Relaxed structures: MgLaPt

One point defect at a time was put into MgLaPt: Mg vacancy; C interstitial; N interstitial. The perfect cell has 27 atoms. Its lattice was held, and the atoms relaxed.

MgLaPt (P31m), relaxed in r2SCAN:
{"group": "P31m", "cell": {"a": 7.657, "c": 4.172}, "sites": [["La", "3c", 0, 0.5837, 0.0001], ["Mg", "3c", 0, 0.234, 0.4999], ["Pt", "1a", 0, 0, 0.9996], ["Pt", "2b", "1/3", "2/3", 0.5001]]}

MgLaPt (P31m), relaxed in PBEsol:
{"group": "P31m", "cell": {"a": 7.558, "c": 4.142}, "sites": [["La", "3c", 0, 0.5851, 0.9999], ["Mg", "3c", 0, 0.2377, 0.5001], ["Pt", "1a", 0, 0, 0.0004], ["Pt", "2b", "1/3", "2/3", 0.4999]]}

A neutral Mg vacancy in MgLaPt (P31m), 27-atom cell, relaxed in r2SCAN:
26
Lattice="-3.8284 6.631 4.1723 -3.8284 -6.631 4.1723 7.6568 0 4.1723" pbc="T T T"
Mg -0.856 -1.532 2.096
Mg 1.755 -0.025 2.096
La -3.095 0.066 4.124
La 1.49 2.714 4.124
La -2.221 3.847 4.092
Pt -3.744 6.486 4.097
La -2.302 -3.909 4.206
La 1.59 -2.754 4.208
Pt 0.052 -0.091 4.238
La 4.537 0.039 4.206
Pt -3.794 -2.009 6.222
Pt 3.637 2.282 6.222
Pt -0.047 -4.431 6.29
Pt 3.861 -2.175 6.29
Mg -0.895 -1.582 6.297
Mg 1.818 -0.016 6.297
Mg -0.894 1.549 6.308
Pt -3.815 2.226 6.26
Pt -0.02 4.417 6.26
Pt 0.011 -0.019 8.343
La 1.623 -2.811 8.389
La -3.216 0.028 8.362
La 1.584 2.799 8.362
Mg -0.921 -1.573 10.376
Mg 1.823 0.011 10.376
Mg -0.879 1.522 10.404

A neutral Mg vacancy in MgLaPt (P31m), 27-atom cell, relaxed in PBEsol:
26
Lattice="-3.779 6.5454 4.1416 -3.779 -6.5454 4.1416 7.558 0 4.1416" pbc="T T T"
Mg -0.861 -1.539 2.08
Mg 1.763 -0.024 2.08
La -3.052 0.067 4.093
La 1.468 2.676 4.093
La -2.192 3.796 4.06
Pt -3.708 6.422 4.077
La -2.279 -3.867 4.182
La 1.563 -2.708 4.171
Pt 0.04 -0.069 4.195
La 4.489 0.04 4.182
Pt -0.031 -4.374 6.244
Pt 3.803 -2.16 6.244
Pt -3.744 -2.002 6.177
Mg -0.89 -1.579 6.245
Mg 1.813 -0.019 6.245
Pt -3.771 2.2 6.214
Pt 3.606 2.241 6.177
Pt -0.02 4.366 6.214
Mg -0.897 1.554 6.257
La 1.599 -2.769 8.334
La -3.16 0.025 8.296
Pt 0.01 -0.017 8.283
La 1.558 2.749 8.296
Mg -0.925 -1.567 10.306
Mg 1.819 0.017 10.306
Mg -0.886 1.534 10.33

A neutral C interstitial in MgLaPt (P31m), 27-atom cell, relaxed in r2SCAN:
28
Lattice="-3.8284 6.631 4.1723 -3.8284 -6.631 4.1723 7.6568 0 4.1723" pbc="T T T"
Mg -0.95 -1.6 1.992
Mg 1.769 0.054 2.089
Mg -0.876 1.582 2.089
La -2.195 -3.757 4.151
La 1.394 -2.756 4.154
C -0.991 -1.671 4.15
La -3.122 -0.149 4.154
La 4.417 0.016 4.17
Pt 7.621 -0.017 4.189
Pt 0.068 0.163 4.166
La -2.233 3.856 4.17
La 1.609 2.832 4.25
Pt 3.671 -2.246 6.161
Pt -3.82 2.079 6.161
Pt 0.013 -4.497 6.332
Pt -3.94 -2.214 6.332
Mg -0.946 -1.594 6.308
Mg 1.777 -0.001 6.255
Mg -0.928 1.561 6.255
Pt 3.826 2.21 6.283
Pt -0.038 4.441 6.283
Pt -0.044 -0.031 8.334
La 1.546 2.723 8.307
La 1.57 -2.746 8.364
La -3.202 0.009 8.364
Mg 1.772 0.02 10.432
Mg -0.908 1.567 10.432
Mg -0.909 -1.529 10.476

A neutral C interstitial in MgLaPt (P31m), 27-atom cell, relaxed in PBEsol:
28
Lattice="-3.779 6.5454 4.1416 -3.779 -6.5454 4.1416 7.558 0 4.1416" pbc="T T T"
Mg -0.955 -1.61 1.96
Mg 1.77 0.045 2.068
Mg -0.884 1.577 2.069
La -2.174 -3.721 4.124
La 1.384 -2.719 4.125
C -0.978 -1.649 4.118
La -3.085 -0.139 4.125
La 4.367 0.018 4.141
Pt 0.064 0.156 4.134
La -2.206 3.813 4.141
Pt 7.524 -0.014 4.153
La 1.583 2.787 4.216
Pt 3.645 -2.212 6.115
Pt -3.777 2.073 6.115
Mg 1.778 -0.005 6.212
Mg -0.931 1.559 6.212
Pt 3.775 2.183 6.237
Pt -0.036 4.383 6.237
Pt 0.01 -4.424 6.285
Pt -3.875 -2.182 6.286
Mg -0.945 -1.593 6.276
La 1.519 2.674 8.245
La 1.549 -2.705 8.303
La -3.155 0.012 8.303
Pt -0.041 -0.027 8.28
Mg -0.914 -1.538 10.399
Mg 1.773 0.016 10.357
Mg -0.91 1.565 10.357

A neutral N interstitial in MgLaPt (P31m), 27-atom cell, relaxed in r2SCAN:
28
Lattice="-3.8284 6.631 4.1723 -3.8284 -6.631 4.1723 7.6568 0 4.1723" pbc="T T T"
Mg -0.936 -1.576 2.086
Mg 1.787 0.052 2.086
Mg -0.887 1.596 2.086
La -2.215 -3.791 4.139
La 1.355 -2.713 4.163
N -1.054 -1.78 4.165
La -3.066 -0.16 4.163
La 4.434 0.003 4.188
Pt 7.616 -0.026 4.208
Pt 0.107 0.23 4.181
La 1.593 2.804 4.23
La -2.254 3.864 4.188
Pt 3.683 -2.254 6.176
Mg -0.941 -1.585 6.238
Pt -3.832 2.086 6.176
Pt 0.01 -4.509 6.311
Pt -3.949 -2.223 6.311
Mg 1.807 0.019 6.282
Mg -0.925 1.597 6.282
Pt 3.822 2.216 6.288
Pt -0.031 4.441 6.288
La 1.568 -2.755 8.337
La -3.209 0.003 8.337
Pt -0.044 -0.031 8.304
La 1.565 2.755 8.325
Mg 1.769 0.005 10.407
Mg -0.919 1.557 10.407
Mg -0.903 -1.52 10.454

A neutral N interstitial in MgLaPt (P31m), 27-atom cell, relaxed in PBEsol:
28
Lattice="-3.779 6.5454 4.1416 -3.779 -6.5454 4.1416 7.558 0 4.1416" pbc="T T T"
Mg -0.943 -1.59 2.04
Mg 1.783 0.046 2.074
Mg -0.89 1.59 2.074
La -2.191 -3.751 4.116
La 1.342 -2.68 4.131
N -1.037 -1.752 4.131
La -3.031 -0.156 4.131
Pt 0.086 0.194 4.148
La 4.384 0.008 4.155
Pt 7.522 -0.018 4.171
La 1.572 2.768 4.203
La -2.223 3.823 4.155
Pt 3.653 -2.22 6.125
Pt -3.788 2.076 6.125
Mg -0.942 -1.588 6.217
Mg 1.802 0.014 6.228
Mg -0.927 1.59 6.228
Pt 3.775 2.189 6.242
Pt -0.03 4.386 6.242
Pt 0.008 -4.433 6.271
Pt -3.881 -2.188 6.271
La 1.552 -2.709 8.279
La -3.16 0.012 8.279
Pt -0.04 -0.025 8.25
La 1.535 2.703 8.257
Mg 1.769 0.006 10.335
Mg -0.918 1.557 10.335
Mg -0.907 -1.526 10.38
